Relaxed structures: In4Ga3AlSb8

One point defect at a time was put into In4Ga3AlSb8: In-on-Ga antisite (site 2 of 3); Sb vacancy (site 2 of 8). The perfect cell has 32 atoms. Its lattice was held, and the atoms relaxed.

In4Ga3AlSb8 (Pm), relaxed in r2SCAN:
{"group": "Pm", "cell": {"a": 7.761, "b": 4.473, "c": 14.743, "beta": 90.08}, "sites": [["Al", "1a", 0.667, 0, 0.2538], ["Ga", "1a", 0.342, 0, 0.9999], ["Ga", "1a", 0.6675, 0, 0.7468], ["Ga", "1b", 0.8294, 0.5, 0.5006], ["In", "1a", 0.3335, 0, 0.4997], ["In", "1b", 0.1634, 0.5, 0.2459], ["In", "1b", 0.1675, 0.5, 0.7528], ["In", "1b", 0.829, 0.5, 0.9988], ["Sb", "1a", 0.343, 0, 0.3096], ["Sb", "1a", 0.3509, 0, 0.8174], ["Sb", "1a", 0.6583, 0, 0.0712], ["Sb", "1a", 0.6764, 0, 0.5646], ["Sb", "1b", 0.152, 0.5, 0.5614], ["Sb", "1b", 0.1784, 0.5, 0.0537], ["Sb", "1b", 0.8194, 0.5, 0.8074], ["Sb", "1b", 0.8223, 0.5, 0.3168]]}

In4Ga3AlSb8 (Pm), relaxed in PBEsol:
{"group": "Pm", "cell": {"a": 7.726, "b": 4.453, "c": 14.671, "beta": 90.06}, "sites": [["Al", "1b", 0.6675, 0.5, 0.254], ["Ga", "1a", 0.8298, 0, 0.5007], ["Ga", "1b", 0.3421, 0.5, 0.0002], ["Ga", "1b", 0.6673, 0.5, 0.7464], ["In", "1a", 0.1629, 0, 0.2455], ["In", "1a", 0.1673, 0, 0.7533], ["In", "1a", 0.8288, 0, 0.9986], ["In", "1b", 0.3337, 0.5, 0.4997], ["Sb", "1a", 0.1523, 0, 0.5618], ["Sb", "1a", 0.1779, 0, 0.0534], ["Sb", "1a", 0.819, 0, 0.8073], ["Sb", "1a", 0.8228, 0, 0.317], ["Sb", "1b", 0.3425, 0.5, 0.3095], ["Sb", "1b", 0.3511, 0.5, 0.8176], ["Sb", "1b", 0.6585, 0.5, 0.0712], ["Sb", "1b", 0.6766, 0.5, 0.5642]]}

A neutral In-on-Ga antisite (site 2 of 3) in In4Ga3AlSb8 (Pm), 32-atom cell, relaxed in r2SCAN:
32
Lattice="0 -8.9457 0 7.7612 -4.4728 -0.0055 -0.0105 4.4728 14.7426" pbc="T T T"
Ga 5.108 -4.473 0.002
Sb 5.132 -8.946 2.636
Sb 5.038 -4.473 2.693
Sb 1.359 -6.618 2.786
Sb 1.359 -2.328 2.786
In 6.462 -11.183 3.641
In 6.462 -6.709 3.641
In 2.571 -8.946 3.743
Ga 2.579 -4.473 3.735
Sb 2.5 -4.473 6.421
Sb 6.575 -6.706 6.462
Sb 6.575 -2.24 6.462
Sb 2.492 0 6.554
In 5.182 -8.946 7.382
Ga 1.304 -6.69 7.399
In 5.16 -4.473 7.374
Ga 1.304 -2.255 7.399
Sb 1.367 -2.249 10.094
Sb 1.367 2.249 10.094
Sb 5.087 -4.473 10.174
Sb 5.099 0 10.173
Al 2.58 -4.473 11.027
Al 2.58 0 10.977
In 6.478 -6.71 11.109
In 6.478 -2.236 11.109
Sb 2.652 -4.473 13.713
Sb 2.659 0 13.66
Sb 6.366 -6.717 13.929
Sb 6.366 -2.228 13.929
Ga 5.124 -4.473 14.713
In 1.314 -2.218 14.724
In 1.314 2.218 14.724

A neutral In-on-Ga antisite (site 2 of 3) in In4Ga3AlSb8 (Pm), 32-atom cell, relaxed in PBEsol:
32
Lattice="0 -8.9069 0 7.7255 -4.4535 -0.0042 -0.0081 4.4535 14.6711" pbc="T T T"
Ga 5.082 -4.453 0
Sb 5.106 -8.907 2.623
Sb 5.016 -4.453 2.678
Sb 1.358 -6.589 2.773
Sb 1.358 -2.318 2.773
In 6.437 -11.135 3.618
In 6.437 -6.679 3.618
In 2.56 -8.907 3.735
Ga 2.573 -4.453 3.727
Sb 6.544 -6.675 6.425
Sb 2.489 -4.453 6.397
Sb 6.544 -2.232 6.425
Sb 2.479 0 6.532
In 5.159 -8.907 7.342
In 5.135 -4.453 7.34
Ga 1.295 -6.66 7.362
Ga 1.295 -2.247 7.362
Sb 1.357 -2.241 10.044
Sb 1.357 2.241 10.044
Sb 5.069 -4.453 10.128
Sb 5.083 0 10.122
Al 2.567 0 10.914
Al 2.567 -4.453 10.974
In 6.453 -6.681 11.064
In 6.453 -2.226 11.064
Sb 2.638 -4.453 13.649
Sb 2.648 0 13.589
Sb 6.34 -6.688 13.87
Sb 6.34 -2.218 13.87
Ga 5.101 -4.453 14.638
In 1.311 -2.206 14.652
In 1.311 2.206 14.652

A neutral Sb vacancy (site 2 of 8) in In4Ga3AlSb8 (Pm), 32-atom cell, relaxed in r2SCAN:
31
Lattice="0 -8.9457 0 7.7612 -4.4728 -0.0055 -0.0105 4.4728 14.7426" pbc="T T T"
In 1.047 -6.709 0.597
Sb 5.105 -9.004 2.646
Sb 5.105 -4.414 2.646
Sb 1.301 -2.236 2.756
In 6.977 -11.182 3.181
In 6.372 -6.709 3.693
Ga 2.754 -9.247 3.787
Ga 2.754 -4.172 3.787
Sb 6.714 -2.236 6.185
Sb 2.562 -4.455 6.428
Sb 2.562 -0.018 6.428
Sb 6.569 -6.709 6.504
In 5.255 -9.044 7.338
In 5.255 -4.374 7.338
Ga 1.335 -6.709 7.37
Ga 1.326 -2.236 7.352
Sb 1.323 -2.236 10.064
Sb 1.38 2.236 10.109
Sb 5.052 -4.442 10.168
Sb 5.052 -0.031 10.168
In 6.432 -6.709 11.084
Al 2.533 -4.431 11.065
In 6.478 -2.236 11.139
Al 2.533 -0.042 11.065
Sb 2.476 -4.306 13.804
Sb 2.476 -0.167 13.804
Sb 6.252 -6.709 13.923
Sb 6.32 -2.236 13.964
In 1.32 2.236 14.648
Ga 4.982 -4.463 14.694
Ga 4.982 -0.009 14.694

A neutral Sb vacancy (site 2 of 8) in In4Ga3AlSb8 (Pm), 32-atom cell, relaxed in PBEsol:
31
Lattice="0 -8.9069 0 7.7255 -4.4535 -0.0042 -0.0081 4.4535 14.6711" pbc="T T T"
In 1.061 -6.68 0.662
Sb 5.089 -8.973 2.628
Sb 5.089 -4.388 2.628
Sb 1.281 -2.227 2.724
In 6.948 -11.134 3.177
In 6.333 -6.68 3.67
Ga 2.731 -9.199 3.755
Ga 2.731 -4.161 3.755
Sb 6.673 -2.227 6.149
Sb 2.541 -4.442 6.393
Sb 2.541 -0.012 6.393
Sb 6.53 -6.68 6.472
In 5.221 -9.006 7.3
Ga 1.319 -6.68 7.341
In 5.221 -4.355 7.3
Ga 1.318 -2.227 7.303
Sb 1.317 -2.227 10.004
Sb 5.03 -4.425 10.122
Sb 5.03 -0.029 10.122
Sb 1.374 2.227 10.066
In 6.41 -6.68 11.036
Al 2.519 -4.408 11.018
Al 2.519 -0.046 11.018
In 6.45 -2.227 11.088
Sb 2.468 -4.261 13.748
Sb 2.468 -0.192 13.748
Sb 6.259 -6.68 13.869
Sb 6.309 -2.227 13.902
Ga 4.973 -4.447 14.613
Ga 4.973 -0.006 14.613
In 1.339 2.227 14.557
